Relaxed structures: TaW3Si8

One point defect at a time was put into TaW3Si8: Si vacancy (next to 5 Si, 2 Ta and 3 W); O interstitial; C interstitial. The perfect cell has 24 atoms. Its lattice was held, and the atoms relaxed.

TaW3Si8 (P4/mmm), relaxed in r2SCAN (VASP):
{"group": "P4/mmm", "cell": {"a": 4.561, "c": 7.891}, "sites": [["Si", "2g", 0, 0, 0.3353], ["Si", "2h", 0.5, 0.5, 0.3355], ["Si", "4i", 0, 0.5, 0.1673], ["Ta", "1a", 0, 0, 0], ["W", "1c", 0.5, 0.5, 0], ["W", "2e", 0, 0.5, 0.5]]}

TaW3Si8 (P4/mmm), relaxed in PBEsol (VASP):
{"group": "P4/mmm", "cell": {"a": 4.547, "c": 7.904}, "sites": [["Si", "2g", 0, 0, 0.335], ["Si", "2h", 0.5, 0.5, 0.3352], ["Si", "4i", 0, 0.5, 0.1674], ["Ta", "1a", 0, 0, 0], ["W", "1c", 0.5, 0.5, 0], ["W", "2e", 0, 0.5, 0.5]]}

A neutral Si vacancy (next to 5 Si, 2 Ta and 3 W) in TaW3Si8 (P4/mmm), 24-atom cell, relaxed in r2SCAN (VASP):
23
Lattice="-4.5609 4.5609 0 -4.5609 -4.5609 0 4.5609 0 7.8905" pbc="T T T"
W -6.755 -2.28 0.035
W -2.367 -2.28 0.035
Si -4.561 -2.28 1.345
Si -6.841 0 1.328
Si -2.28 0 1.328
Si -4.561 2.28 1.258
Si -4.561 0.017 2.636
Si 0 -0.017 2.636
Si -2.26 -2.28 2.653
Si -2.301 2.28 2.653
W -4.561 -2.28 3.893
W 0 -2.28 3.946
W -6.841 0 3.933
W -2.28 0 3.933
Si -4.561 -0.024 5.24
Si 0 0.024 5.24
Si -2.375 -2.28 5.297
Si -2.186 2.28 5.297
Si 0 -2.28 6.544
Si -2.28 0 6.569
Si 2.28 0 6.569
Ta 0 0.018 7.874
Ta 0 4.543 7.874

A neutral Si vacancy (next to 5 Si, 2 Ta and 3 W) in TaW3Si8 (P4/mmm), 24-atom cell, relaxed in PBEsol (VASP):
23
Lattice="-4.5467 4.5467 0 -4.5467 -4.5467 0 4.5467 0 7.9041" pbc="T T T"
W -6.741 -2.273 0.032
W -2.352 -2.273 0.032
Si -4.547 -2.273 1.341
Si -6.82 0 1.331
Si -2.273 0 1.331
Si -4.547 2.273 1.253
Si -4.547 0.021 2.64
Si 0 -0.021 2.64
Si -2.25 -2.273 2.655
Si -2.296 2.273 2.655
W -4.547 -2.273 3.895
W -6.82 0 3.941
W -2.273 0 3.941
W 0 -2.273 3.955
Si -2.38 -2.273 5.313
Si -4.547 -0.04 5.258
Si 0 0.04 5.258
Si -2.166 2.273 5.313
Si 0 -2.273 6.548
Si -2.273 0 6.579
Si 2.273 0 6.579
Ta 0 0.011 7.89
Ta 0 4.536 7.89

A neutral O interstitial in TaW3Si8 (P4/mmm), 24-atom cell, relaxed in r2SCAN (VASP):
25
Lattice="-4.5609 4.5609 0 -4.5609 -4.5609 0 4.5609 0 7.8905" pbc="T T T"
O -1.12 1.12 0.9
Si -6.77 -0.034 1.285
Si -4.527 2.209 1.285
Si -4.417 -2.258 1.372
Si -2.303 -0.144 1.372
Si -2.198 -2.363 2.638
Si -4.547 -0.014 2.629
Si 0.144 -0.144 2.69
Si -2.325 2.325 2.695
W -4.528 -2.346 3.868
W -6.777 -0.031 3.936
W -2.215 -0.032 3.868
W -4.53 2.216 3.936
Si -2.256 -2.305 5.197
Si -4.499 -0.062 5.197
Si 0.04 -0.04 5.212
Si -2.231 2.231 5.212
Si 0.053 -2.313 6.49
Si 2.313 -0.053 6.49
Si -2.21 -0.018 6.483
Si 0.018 2.21 6.483
W -2.362 -2.199 7.739
Ta -4.422 -0.139 7.768
Ta 0.062 -0.062 7.861
W -2.247 2.247 7.862

A neutral O interstitial in TaW3Si8 (P4/mmm), 24-atom cell, relaxed in PBEsol (VASP):
25
Lattice="-4.5467 4.5467 0 -4.5467 -4.5467 0 4.5467 0 7.9041" pbc="T T T"
O -1.117 1.117 0.9
Si -6.75 -0.034 1.288
Si -4.513 2.203 1.288
Si -4.395 -2.243 1.378
Si -2.304 -0.151 1.378
Si -2.188 -2.359 2.643
Si -4.535 -0.011 2.633
Si 0.137 -0.137 2.683
Si -2.309 2.309 2.687
W -4.515 -2.34 3.875
W -6.757 -0.032 3.943
W -2.207 -0.031 3.875
W -4.515 2.211 3.943
Si -2.249 -2.298 5.209
Si -4.485 -0.061 5.21
Si 0.043 -0.043 5.223
Si -2.227 2.227 5.221
Si 0.048 -2.312 6.507
Si -2.203 -0.018 6.492
Si 2.312 -0.048 6.507
Si 0.018 2.203 6.492
W -2.353 -2.193 7.754
Ta -4.409 -0.137 7.781
Ta 0.061 -0.061 7.873
W -2.24 2.24 7.874

A neutral C interstitial in TaW3Si8 (P4/mmm), 24-atom cell, relaxed in r2SCAN (VASP):
25
Lattice="-4.5609 4.5609 0 -4.5609 -4.5609 0 4.5609 0 7.8905" pbc="T T T"
Ta -4.511 -4.511 0.023
Ta -4.562 -0.001 0.034
W -2.283 2.278 0.034
C -3.193 -3.193 1.235
Si -2.272 0.002 1.329
Si -4.559 2.289 1.329
Si -4.733 -2.202 1.44
Si -6.763 -0.172 1.44
Si -2.334 -2.334 2.723
Si -4.558 0.003 2.686
Si -2.339 2.221 2.716
Si -0.064 -0.064 2.765
W -0.038 -2.315 3.974
W -2.315 -0.038 3.974
W 2.261 -0.04 3.997
W -0.04 2.261 3.997
Si -2.289 2.272 5.244
Si -2.306 -2.306 5.279
Si -4.574 -0.013 5.274
Si 0 0 5.283
Si -0.022 -2.242 6.558
Si -2.242 -0.022 6.558
Si 2.281 0.04 6.572
Si 0.04 2.281 6.572
W -2.174 2.386 7.74

A neutral C interstitial in TaW3Si8 (P4/mmm), 24-atom cell, relaxed in PBEsol (VASP):
25
Lattice="-4.5467 4.5467 0 -4.5467 -4.5467 0 4.5467 0 7.9041" pbc="T T T"
Ta -4.499 -4.499 0.021
Ta -4.545 0.002 0.034
W -2.278 2.269 0.032
C -3.204 -3.204 1.235
Si -2.266 -0.004 1.335
Si -4.55 2.28 1.335
Si -4.726 -2.185 1.44
Si -6.732 -0.179 1.44
Si -2.321 -2.321 2.713
Si -4.538 0.009 2.692
Si -2.335 2.212 2.721
Si -0.055 -0.055 2.761
W -0.036 -2.305 3.985
W -2.305 -0.036 3.985
W 2.255 -0.037 4
W -0.037 2.255 4
Si -2.297 -2.297 5.288
Si -4.558 -0.011 5.288
Si 0.001 0.001 5.294
Si -2.281 2.266 5.259
Si -0.019 -2.236 6.573
Si -2.236 -0.019 6.573
Si 2.276 0.036 6.582
Si 0.036 2.276 6.582
W -2.174 2.372 7.763
